Crystal record: InSi5 (P4/mmm)

This crystal was built from InAl5 (P4/mmm) by replacing Al by Si.

We optimised the atoms and lattice with plane-wave r2SCAN in our DFT code, keeping the symmetry. For comparison we relaxed it with the hybrid HSE06 (our DFT code).

Computing times, on virtual CPUs of a shared AMD EPYC server
Method | k-points | One run
r2SCAN (our DFT code) | 12×12×3 | 28 s on 1 CPU
LAK (VASP) | 12×12×3 | not given
HSE06 (our DFT code) | 10×10×3 | 38 s on 2 CPUs
One run is the wall time to compute the 6-atom cell from scratch, at fixed geometry with those k-points, plus any analysis of its bands, orbitals and charges, which differs between methods.

The cell's proportions changed by 52% as it relaxed. A machine-learned potential finds that this structure, once disturbed, distorts and gains at least 77 meV per atom. The plasma energy is the unscreened one, from the bands' slopes on the Fermi surface, which was sampled on a fine grid of its own, and not on the k-mesh. It is not the plasmon's energy, which is shifted by transitions between bands. Among metals that have been measured, Drude fits to optical data mostly come within 10% of such values for simple and noble metals. They are up to about 40% lower for transition metals and their compounds, and lower still for strongly correlated ones. The mean over directions is a root mean square. The product ρλ of resistivity and mean free path follows from the Fermi surface alone, which was sampled on a fine grid of its own, and not on the k-mesh. It assumes one mean free path λ for all electrons, and gives neither ρ nor λ by itself. The smaller it is, the less resistivity a thin film's or wire's surfaces add. As a guide to real films it is rough: among metals that have been measured, fits to resistivity against thickness match it for some, and are larger for most, at times tenfold. The mean over directions is a harmonic one. HSE06 tends to make a metal's bands too wide and its moments too large, so a GGA is often nearer to measurement.

Method | Formation energy (eV/atom) | Volume per atom (Å³) | Drude plasma energy (mean over directions), in eV | Resistivity times mean free path, ρλ (mean over directions), in 10⁻¹⁶ Ω m²
r2SCAN | 0.587 | 16.86 | 11.47 | 5.63
HSE06 | 0.548 | 16.74 | n/a | n/a

It has no band gap in r2SCAN. It has none in HSE06 either. Local-orbital PBEsol in the program SIESTA disagrees on the formation energy, giving 0.337 eV/atom. The machine-learned potential PET-OMAD-S disagrees on the formation energy, giving 0.338 eV/atom.

At 0 K, PBEsol in our DFT code finds no imaginary vibration at the zone centre, though HSE06 finds it unstable against strain. In r2SCAN it is unstable against its elements.

The crystal is tetragonal (P4/mmm). Its primitive cell in POSCAR format:
InSi5
1.0
3.3011 0 0
0 3.3011 0
0 0 9.2818
Si In
5 1
Direct
0.5 0.5 0.5
0 0 0.3567
0 0 0.6433
0.5 0.5 0.237
0.5 0.5 0.763
0 0 0